Relaxed structures: SrO

In SrO, a fraction x of the O atoms was replaced by S. Every composition used one cell of 8 atoms with 4 of these sites, and the atoms and the lattice relaxed.

Sr4SO3 (Pm-3m), unstable to distortion according to a learned potential, relaxed in PBEsol (Quantum ESPRESSO):
{"group": "Pm-3m", "cell": {"a": 5.404}, "sites": [["O", "3c", 0, 0.5, 0.5], ["S", "1a", 0, 0, 0], ["Sr", "1b", 0.5, 0.5, 0.5], ["Sr", "3d", 0, 0, 0.5]]}

Sr4SO3 (Pm-3m), unstable to distortion according to a learned potential, relaxed in LDA (SIESTA):
{"group": "Pm-3m", "cell": {"a": 5.349}, "sites": [["O", "3c", 0, 0.5, 0.5], ["S", "1a", 0, 0, 0], ["Sr", "1b", 0.5, 0.5, 0.5], ["Sr", "3d", 0, 0, 0.5]]}

Sr2SO (P4/mmm), relaxed in PBEsol (Quantum ESPRESSO):
{"group": "P4/mmm", "cell": {"a": 3.979, "c": 5.635}, "sites": [["O", "1d", 0.5, 0.5, 0.5], ["S", "1a", 0, 0, 0], ["Sr", "1b", 0, 0, 0.5], ["Sr", "1c", 0.5, 0.5, 0]]}

Sr2SO (P4/mmm), relaxed in LDA (SIESTA):
{"group": "P4/mmm", "cell": {"a": 3.944, "c": 5.593}, "sites": [["O", "1d", 0.5, 0.5, 0.5], ["S", "1a", 0, 0, 0], ["Sr", "1b", 0, 0, 0.5], ["Sr", "1c", 0.5, 0.5, 0]]}

Sr4S3O (Pm-3m), unstable to distortion according to a learned potential, relaxed in LDA (SIESTA):
{"group": "Pm-3m", "cell": {"a": 5.768}, "sites": [["O", "1b", 0.5, 0.5, 0.5], ["S", "3d", 0, 0, 0.5], ["Sr", "1a", 0, 0, 0], ["Sr", "3c", 0, 0.5, 0.5]]}
